Relaxed structures: Cs2AgSbI6

A uniaxial stress strained Cs2AgSbI6 along [110]. Positive strain is tensile. Indices refer to the conventional cell of the ordered crystal (P4/mmm). The atoms and the rest of the lattice relaxed, so that the only stress is the imposed one.

Cs2AgSbI6 (P4/mmm), -0.75% uniaxial strain along [110], relaxed in PBE (VASP):
{"group": "Cmmm", "cell": {"a": 8.497, "b": 8.596, "c": 12.451}, "sites": [["Ag", "2c", 0, 0.5, 0.5], ["Cs", "4k", 0, 0, 0.2863], ["I", "4e", 0.25, 0.25, 0], ["I", "4f", 0.25, 0.25, 0.5], ["I", "4l", 0, 0.5, 0.2426], ["Sb", "2b", 0, 0.5, 0]]}

Cs2AgSbI6 (P4/mmm), -1.5% uniaxial strain along [110], relaxed in PBE (VASP):
{"group": "Cmmm", "cell": {"a": 8.433, "b": 8.632, "c": 12.469}, "sites": [["Ag", "2c", 0, 0.5, 0.5], ["Cs", "4k", 0, 0, 0.2863], ["I", "4e", 0.25, 0.25, 0], ["I", "4f", 0.25, 0.25, 0.5], ["I", "4l", 0, 0.5, 0.2424], ["Sb", "2b", 0, 0.5, 0]]}

Cs2AgSbI6 (P4/mmm), -2.25% uniaxial strain along [110], relaxed in PBE (VASP):
{"group": "Cmmm", "cell": {"a": 8.369, "b": 8.668, "c": 12.491}, "sites": [["Ag", "2c", 0, 0.5, 0.5], ["Cs", "4k", 0, 0, 0.2864], ["I", "4e", 0.25, 0.25, 0], ["I", "4f", 0.25, 0.25, 0.5], ["I", "4l", 0, 0.5, 0.2421], ["Sb", "2b", 0, 0.5, 0]]}

Cs2AgSbI6 (P4/mmm), -2.25% uniaxial strain along [110], other dimensions held, relaxed in PBE (VASP):
{"group": "Cmmm", "cell": {"a": 8.369, "b": 8.561, "c": 12.431}, "sites": [["Ag", "2c", 0, 0.5, 0.5], ["Cs", "4k", 0, 0, 0.285], ["I", "4e", 0.25, 0.25, 0], ["I", "4f", 0.25, 0.25, 0.5], ["I", "4l", 0, 0.5, 0.2429], ["Sb", "2b", 0, 0.5, 0]]}
